Relaxed structures: Mg2ZnAs2

In Mg2ZnAs2, one Zn atom in 6 was replaced by Ga, Cd or In. All runs used one cell of 30 atoms, in which the atoms and the lattice relaxed.

Mg2ZnAs2 (P3m1), relaxed in MS0 (VASP):
{"group": "P3m1", "cell": {"a": 4.142, "c": 6.725}, "sites": [["As", "1a", 0, 0, 0.6076], ["As", "1b", "1/3", "2/3", 0.1397], ["Mg", "1a", 0, 0, 0.0001], ["Mg", "1c", "2/3", "1/3", 0.3639], ["Zn", "1b", "1/3", "2/3", 0.7364]]}

Ga substituting for Zn in Mg2ZnAs2 (P3m1), 1 in 6, relaxed in r2SCAN (VASP):
{"group": "P31m", "cell": {"a": 7.205, "c": 13.464}, "sites": [["As", "1a", 0, 0, 0.0678], ["As", "1a", 0, 0, 0.5691], ["As", "2b", "1/3", "2/3", 0.071], ["As", "2b", "1/3", "2/3", 0.5694], ["As", "3c", 0, 0.6653, 0.8044], ["As", "3c", 0, 0.6676, 0.3034], ["Ga", "1a", 0, 0, 0.8667], ["Mg", "3c", 0, 0.3329, 0.6785], ["Mg", "3c", 0, 0.3352, 0.1841], ["Mg", "3c", 0, 0.6632, 0.0021], ["Mg", "3c", 0, 0.6665, 0.4992], ["Zn", "1a", 0, 0, 0.3673], ["Zn", "2b", "1/3", "2/3", 0.3677], ["Zn", "2b", "1/3", "2/3", 0.8707]]}

Ga substituting for Zn in Mg2ZnAs2 (P3m1), 1 in 6, relaxed in PBEsol (VASP):
{"group": "P31m", "cell": {"a": 7.197, "c": 13.383}, "sites": [["As", "1a", 0, 0, 0.4296], ["As", "1a", 0, 0, 0.9318], ["As", "2b", "1/3", "2/3", 0.4295], ["As", "2b", "1/3", "2/3", 0.9274], ["As", "3c", 0, 0.6648, 0.1975], ["As", "3c", 0, 0.668, 0.6982], ["Ga", "1a", 0, 0, 0.1333], ["Mg", "3c", 0, 0.3326, 0.321], ["Mg", "3c", 0, 0.3344, 0.8154], ["Mg", "3c", 0, 0.6625, 0.9983], ["Mg", "3c", 0, 0.6664, 0.5012], ["Zn", "1a", 0, 0, 0.6314], ["Zn", "2b", "1/3", "2/3", 0.1288], ["Zn", "2b", "1/3", "2/3", 0.632]]}

Ga substituting for Zn in Mg2ZnAs2 (P3m1), 1 in 6, relaxed in MS0 (VASP):
{"group": "P31m", "cell": {"a": 7.219, "c": 13.424}, "sites": [["As", "1a", 0, 0, 0.43], ["As", "1a", 0, 0, 0.9325], ["As", "2b", "1/3", "2/3", 0.4311], ["As", "2b", "1/3", "2/3", 0.9284], ["As", "3c", 0, 0.6632, 0.196], ["As", "3c", 0, 0.668, 0.6971], ["Ga", "1a", 0, 0, 0.1348], ["Mg", "3c", 0, 0.3332, 0.3203], ["Mg", "3c", 0, 0.3347, 0.8157], ["Mg", "3c", 0, 0.663, 0.9981], ["Mg", "3c", 0, 0.6669, 0.5007], ["Zn", "1a", 0, 0, 0.6325], ["Zn", "2b", "1/3", "2/3", 0.1294], ["Zn", "2b", "1/3", "2/3", 0.6326]]}

Cd substituting for Zn in Mg2ZnAs2 (P3m1), 1 in 6, relaxed in r2SCAN (VASP):
{"group": "P31m", "cell": {"a": 7.209, "c": 13.499}, "sites": [["As", "1a", 0, 0, 0.4276], ["As", "1a", 0, 0, 0.9288], ["As", "2b", "1/3", "2/3", 0.4333], ["As", "2b", "1/3", "2/3", 0.9279], ["As", "3c", 0, 0.6448, 0.1972], ["As", "3c", 0, 0.6678, 0.6953], ["Cd", "1a", 0, 0, 0.1398], ["Mg", "3c", 0, 0.332, 0.8174], ["Mg", "3c", 0, 0.3372, 0.3204], ["Mg", "3c", 0, 0.6638, 0.9986], ["Mg", "3c", 0, 0.6688, 0.5], ["Zn", "1a", 0, 0, 0.6321], ["Zn", "2b", "1/3", "2/3", 0.1277], ["Zn", "2b", "1/3", "2/3", 0.6319]]}

Cd substituting for Zn in Mg2ZnAs2 (P3m1), 1 in 6, relaxed in PBEsol (VASP):
{"group": "P31m", "cell": {"a": 7.199, "c": 13.411}, "sites": [["As", "1a", 0, 0, 0.0728], ["As", "1a", 0, 0, 0.5723], ["As", "2b", "1/3", "2/3", 0.0731], ["As", "2b", "1/3", "2/3", 0.5684], ["As", "3c", 0, 0.6451, 0.8009], ["As", "3c", 0, 0.6677, 0.3028], ["Cd", "1a", 0, 0, 0.8613], ["Mg", "3c", 0, 0.3329, 0.1831], ["Mg", "3c", 0, 0.3335, 0.6802], ["Mg", "3c", 0, 0.6643, 0.0008], ["Mg", "3c", 0, 0.6677, 0.4994], ["Zn", "1a", 0, 0, 0.3687], ["Zn", "2b", "1/3", "2/3", 0.369], ["Zn", "2b", "1/3", "2/3", 0.873]]}

Cd substituting for Zn in Mg2ZnAs2 (P3m1), 1 in 6, relaxed in MS0 (VASP):
{"group": "P31m", "cell": {"a": 7.214, "c": 13.486}, "sites": [["As", "1a", 0, 0, 0.4271], ["As", "1a", 0, 0, 0.9299], ["As", "2b", "1/3", "2/3", 0.4333], ["As", "2b", "1/3", "2/3", 0.9272], ["As", "3c", 0, 0.6438, 0.1976], ["As", "3c", 0, 0.6685, 0.6958], ["Cd", "1a", 0, 0, 0.1407], ["Mg", "3c", 0, 0.3316, 0.817], ["Mg", "3c", 0, 0.3361, 0.3199], ["Mg", "3c", 0, 0.6634, 0.999], ["Mg", "3c", 0, 0.6688, 0.5003], ["Zn", "1a", 0, 0, 0.6314], ["Zn", "2b", "1/3", "2/3", 0.1269], ["Zn", "2b", "1/3", "2/3", 0.632]]}

In substituting for Zn in Mg2ZnAs2 (P3m1), 1 in 6, relaxed in r2SCAN (VASP):
{"group": "P31m", "cell": {"a": 7.245, "c": 13.529}, "sites": [["As", "1a", 0, 0, 0.4269], ["As", "1a", 0, 0, 0.9313], ["As", "2b", "1/3", "2/3", 0.4342], ["As", "2b", "1/3", "2/3", 0.9262], ["As", "3c", 0, 0.643, 0.1963], ["As", "3c", 0, 0.6689, 0.696], ["In", "1a", 0, 0, 0.1423], ["Mg", "3c", 0, 0.3334, 0.8146], ["Mg", "3c", 0, 0.3396, 0.3245], ["Mg", "3c", 0, 0.6604, 0.9962], ["Mg", "3c", 0, 0.6695, 0.5014], ["Zn", "1a", 0, 0, 0.633], ["Zn", "2b", "1/3", "2/3", 0.1247], ["Zn", "2b", "1/3", "2/3", 0.633]]}

In substituting for Zn in Mg2ZnAs2 (P3m1), 1 in 6, relaxed in PBEsol (VASP):
{"group": "P31m", "cell": {"a": 7.236, "c": 13.434}, "sites": [["As", "1a", 0, 0, 0.427], ["As", "1a", 0, 0, 0.9299], ["As", "2b", "1/3", "2/3", 0.4326], ["As", "2b", "1/3", "2/3", 0.925], ["As", "3c", 0, 0.6433, 0.1984], ["As", "3c", 0, 0.6688, 0.6978], ["In", "1a", 0, 0, 0.1415], ["Mg", "3c", 0, 0.3336, 0.8142], ["Mg", "3c", 0, 0.3354, 0.3237], ["Mg", "3c", 0, 0.6604, 0.9968], ["Mg", "3c", 0, 0.6684, 0.5017], ["Zn", "1a", 0, 0, 0.6321], ["Zn", "2b", "1/3", "2/3", 0.1245], ["Zn", "2b", "1/3", "2/3", 0.6323]]}

In substituting for Zn in Mg2ZnAs2 (P3m1), 1 in 6, relaxed in MS0 (VASP):
{"group": "P31m", "cell": {"a": 7.25, "c": 13.503}, "sites": [["As", "1a", 0, 0, 0.0672], ["As", "1a", 0, 0, 0.5738], ["As", "2b", "1/3", "2/3", 0.0748], ["As", "2b", "1/3", "2/3", 0.5656], ["As", "3c", 0, 0.6405, 0.8035], ["As", "3c", 0, 0.6696, 0.3034], ["In", "1a", 0, 0, 0.8551], ["Mg", "3c", 0, 0.3329, 0.1859], ["Mg", "3c", 0, 0.3385, 0.6762], ["Mg", "3c", 0, 0.6603, 0.0034], ["Mg", "3c", 0, 0.6697, 0.4983], ["Zn", "1a", 0, 0, 0.3675], ["Zn", "2b", "1/3", "2/3", 0.3668], ["Zn", "2b", "1/3", "2/3", 0.8768]]}
